Relaxed structures: Cd3ZnSTe3

In Cd3ZnSTe3, a fraction x of the Te atoms was replaced by Se. Every composition used one cell of 8 atoms with 3 of these sites, and the atoms and the lattice relaxed.

Cd3ZnSTe3 (Amm2), relaxed in BEEF-vdW (VASP):
{"group": "Amm2", "cell": {"a": 4.509, "b": 9.101, "c": 12.754}, "sites": [["Cd", "2a", 0, 0, 0.4976], ["Cd", "4e", 0.5, 0.2296, 0.2421], ["S", "2b", 0.5, 0, 0.1146], ["Te", "2b", 0.5, 0, 0.6289], ["Te", "4d", 0, 0.2373, 0.8807], ["Zn", "2a", 0, 0, 0.0133]]}

Cd3ZnSTe3 (Amm2), relaxed in B3PW91 (VASP):
{"group": "Amm2", "cell": {"a": 4.43, "b": 8.975, "c": 12.593}, "sites": [["Cd", "2a", 0, 0, 0.5001], ["Cd", "4e", 0.5, 0.2289, 0.2421], ["S", "2b", 0.5, 0, 0.1136], ["Te", "2b", 0.5, 0, 0.6308], ["Te", "4d", 0, 0.2399, 0.8805], ["Zn", "2a", 0, 0, 0.0104]]}

Cd3ZnSTe2Se (Pm), relaxed in PBEsol (VASP):
{"group": "Pm", "cell": {"a": 7.5, "b": 4.285, "c": 7.554, "beta": 109.26}, "sites": [["Cd", "1a", 0.502, 0, 0.5195], ["Cd", "1b", 0.0124, 0.5, 0.5312], ["Cd", "1b", 0.4822, 0.5, 0.9787], ["S", "1b", 0.114, 0.5, 0.8871], ["Se", "1a", 0.6451, 0, 0.8834], ["Te", "1a", 0.1168, 0, 0.3532], ["Te", "1b", 0.6261, 0.5, 0.3677], ["Zn", "1a", 0.0015, 0, 0.9791]]}

Cd3ZnSTe2Se (Pm), relaxed in BEEF-vdW (VASP):
{"group": "Pm", "cell": {"a": 7.71, "b": 4.409, "c": 7.751, "beta": 109.31}, "sites": [["Cd", "1a", 0.5027, 0, 0.5182], ["Cd", "1b", 0.0112, 0.5, 0.5303], ["Cd", "1b", 0.4826, 0.5, 0.9789], ["S", "1b", 0.114, 0.5, 0.8863], ["Se", "1a", 0.6446, 0, 0.8823], ["Te", "1a", 0.1178, 0, 0.355], ["Te", "1b", 0.6258, 0.5, 0.3679], ["Zn", "1a", 0.0012, 0, 0.9811]]}

Cd3ZnSTe2Se (Pm), relaxed in r2SCAN (GPAW):
{"group": "Pm", "cell": {"a": 7.537, "b": 4.33, "c": 7.579, "beta": 109.17}, "sites": [["Cd", "1a", 0.5031, 0, 0.518], ["Cd", "1b", 0.0123, 0.5, 0.5294], ["Cd", "1b", 0.4828, 0.5, 0.9797], ["S", "1b", 0.1134, 0.5, 0.8866], ["Se", "1a", 0.6447, 0, 0.883], ["Te", "1a", 0.1175, 0, 0.3539], ["Te", "1b", 0.6261, 0.5, 0.3684], ["Zn", "1a", 0.0001, 0, 0.981]]}

Cd3ZnSTe2Se (Pm), relaxed in B3PW91 (VASP):
{"group": "Pm", "cell": {"a": 7.583, "b": 4.369, "c": 7.602, "beta": 109.19}, "sites": [["Cd", "1a", 0.505, 0, 0.5162], ["Cd", "1b", 0.0125, 0.5, 0.527], ["Cd", "1b", 0.4833, 0.5, 0.9815], ["S", "1b", 0.1133, 0.5, 0.8854], ["Se", "1a", 0.6416, 0, 0.8824], ["Te", "1a", 0.1192, 0, 0.3556], ["Te", "1b", 0.6267, 0.5, 0.3694], ["Zn", "1a", 0.9983, 0, 0.9825]]}

Cd3ZnSTe2Se (Pm), relaxed in HSE06 (VASP):
{"group": "Pm", "cell": {"a": 7.571, "b": 4.356, "c": 7.597, "beta": 109.29}, "sites": [["Cd", "1a", 0.5047, 0, 0.5166], ["Cd", "1b", 0.0124, 0.5, 0.5272], ["Cd", "1b", 0.4836, 0.5, 0.9815], ["S", "1b", 0.1136, 0.5, 0.8853], ["Se", "1a", 0.6418, 0, 0.8825], ["Te", "1a", 0.1188, 0, 0.3554], ["Te", "1b", 0.6264, 0.5, 0.3693], ["Zn", "1a", 0.9987, 0, 0.9821]]}

Cd3ZnSTeSe2 (Amm2), relaxed in BEEF-vdW (VASP):
{"group": "Amm2", "cell": {"a": 4.332, "b": 8.776, "c": 12.397}, "sites": [["Cd", "2a", 0, 0, 0.4864], ["Cd", "4e", 0.5, 0.231, 0.2508], ["S", "2b", 0.5, 0, 0.114], ["Se", "4d", 0, 0.2349, 0.8813], ["Te", "2b", 0.5, 0, 0.6279], ["Zn", "2a", 0, 0, 0.0075]]}

Cd3ZnSTeSe2 (Amm2), relaxed in B3PW91 (VASP):
{"group": "Amm2", "cell": {"a": 4.294, "b": 8.638, "c": 12.164}, "sites": [["Cd", "2a", 0, 0, 0.488], ["Cd", "4e", 0.5, 0.2328, 0.2513], ["S", "2b", 0.5, 0, 0.1147], ["Se", "4d", 0, 0.2355, 0.8807], ["Te", "2b", 0.5, 0, 0.6269], ["Zn", "2a", 0, 0, 0.0064]]}

Cd3ZnSTeSe2 (Amm2), relaxed in HSE06 (VASP):
{"group": "Amm2", "cell": {"a": 4.282, "b": 8.617, "c": 12.162}, "sites": [["Cd", "2a", 0, 0, 0.4878], ["Cd", "4e", 0.5, 0.2328, 0.2513], ["S", "2b", 0.5, 0, 0.1147], ["Se", "4d", 0, 0.2355, 0.8807], ["Te", "2b", 0.5, 0, 0.6269], ["Zn", "2a", 0, 0, 0.0065]]}

Cd3ZnSSe3 (Amm2), relaxed in PBEsol (VASP):
{"group": "Amm2", "cell": {"a": 4.156, "b": 8.396, "c": 11.836}, "sites": [["Cd", "2a", 0, 0, 0.4973], ["Cd", "4e", 0.5, 0.2394, 0.2465], ["S", "2b", 0.5, 0, 0.1128], ["Se", "2b", 0.5, 0, 0.6274], ["Se", "4d", 0, 0.2364, 0.8815], ["Zn", "2a", 0, 0, 0.0065]]}

Cd3ZnSSe3 (Amm2), relaxed in BEEF-vdW (VASP):
{"group": "Amm2", "cell": {"a": 4.262, "b": 8.607, "c": 12.146}, "sites": [["Cd", "2a", 0, 0, 0.4976], ["Cd", "4e", 0.5, 0.2402, 0.2465], ["S", "2b", 0.5, 0, 0.1131], ["Se", "2b", 0.5, 0, 0.627], ["Se", "4d", 0, 0.2368, 0.8815], ["Zn", "2a", 0, 0, 0.0061]]}

Cd3ZnSSe3 (Amm2), relaxed in r2SCAN (GPAW):
{"group": "Amm2", "cell": {"a": 4.175, "b": 8.442, "c": 11.908}, "sites": [["Cd", "2a", 0, 0, 0.4975], ["Cd", "4e", 0.5, 0.2396, 0.2465], ["S", "2b", 0.5, 0, 0.1125], ["Se", "2b", 0.5, 0, 0.6275], ["Se", "4d", 0, 0.2365, 0.8818], ["Zn", "2a", 0, 0, 0.0057]]}

Cd3ZnSSe3 (Amm2), relaxed in B3PW91 (VASP):
{"group": "Amm2", "cell": {"a": 4.205, "b": 8.488, "c": 11.982}, "sites": [["Cd", "2a", 0, 0, 0.498], ["Cd", "4e", 0.5, 0.2405, 0.2467], ["S", "2b", 0.5, 0, 0.1135], ["Se", "2b", 0.5, 0, 0.627], ["Se", "4d", 0, 0.2375, 0.8812], ["Zn", "2a", 0, 0, 0.0056]]}

Cd3ZnSSe3 (Amm2), relaxed in HSE06 (VASP):
{"group": "Amm2", "cell": {"a": 4.193, "b": 8.467, "c": 11.98}, "sites": [["Cd", "2a", 0, 0, 0.4979], ["Cd", "4e", 0.5, 0.2405, 0.2467], ["S", "2b", 0.5, 0, 0.1136], ["Se", "2b", 0.5, 0, 0.627], ["Se", "4d", 0, 0.2375, 0.8812], ["Zn", "2a", 0, 0, 0.0057]]}
